Relaxed structures: Fe

In pure Fe, a fraction x of the Fe atoms was replaced by Mn. Every composition used one cell of 6 atoms, and the atoms and the lattice relaxed.

Fe (P6/mmm), spin-polarized, relaxed in PBEsol (VASP) (doubtful):
{"group": "P6/mmm", "cell": {"a": 3.882, "c": 2.371}, "sites": [["Fe", "1a", 0, 0, 0], ["Fe", "2d", "1/3", "2/3", 0.5]]}

MnFe5 (P6/mmm), relaxed in HSE06 (our DFT code):
{"group": "P6/mmm", "cell": {"a": 3.777, "c": 4.781}, "sites": [["Fe", "1b", 0, 0, 0.5], ["Fe", "4h", "1/3", "2/3", 0.2464], ["Mn", "1a", 0, 0, 0]]}

MnFe (P-3m1), relaxed in PBEsol (VASP):
{"group": "P-3m1", "cell": {"a": 3.819, "c": 4.824}, "sites": [["Fe", "1a", 0, 0, 0], ["Fe", "2d", "1/3", "2/3", 0.7518], ["Mn", "1b", 0, 0, 0.5], ["Mn", "2d", "1/3", "2/3", 0.2529]]}

MnFe (P-3m1), relaxed in HSE06 (our DFT code):
{"group": "P-3m1", "cell": {"a": 3.791, "c": 4.811}, "sites": [["Fe", "1a", 0, 0, 0], ["Fe", "2d", "1/3", "2/3", 0.7504], ["Mn", "1b", 0, 0, 0.5], ["Mn", "2d", "1/3", "2/3", 0.2551]]}

Mn5Fe (P-6m2), relaxed in HSE06 (our DFT code):
{"group": "P-6m2", "cell": {"a": 3.809, "c": 4.82}, "sites": [["Fe", "1e", "2/3", "1/3", 0], ["Mn", "1c", "1/3", "2/3", 0], ["Mn", "1d", "1/3", "2/3", 0.5], ["Mn", "1f", "2/3", "1/3", 0.5], ["Mn", "2g", 0, 0, 0.2436]]}

Mn (P6/mmm), relaxed in PBEsol (VASP):
{"group": "P6/mmm", "cell": {"a": 3.851, "c": 2.426}, "sites": [["Mn", "1a", 0, 0, 0], ["Mn", "2d", "1/3", "2/3", 0.5]]}

Mn (P6/mmm), relaxed in HSE06 (our DFT code):
{"group": "P6/mmm", "cell": {"a": 3.819, "c": 2.416}, "sites": [["Mn", "1a", 0, 0, 0], ["Mn", "2d", "1/3", "2/3", 0.5]]}
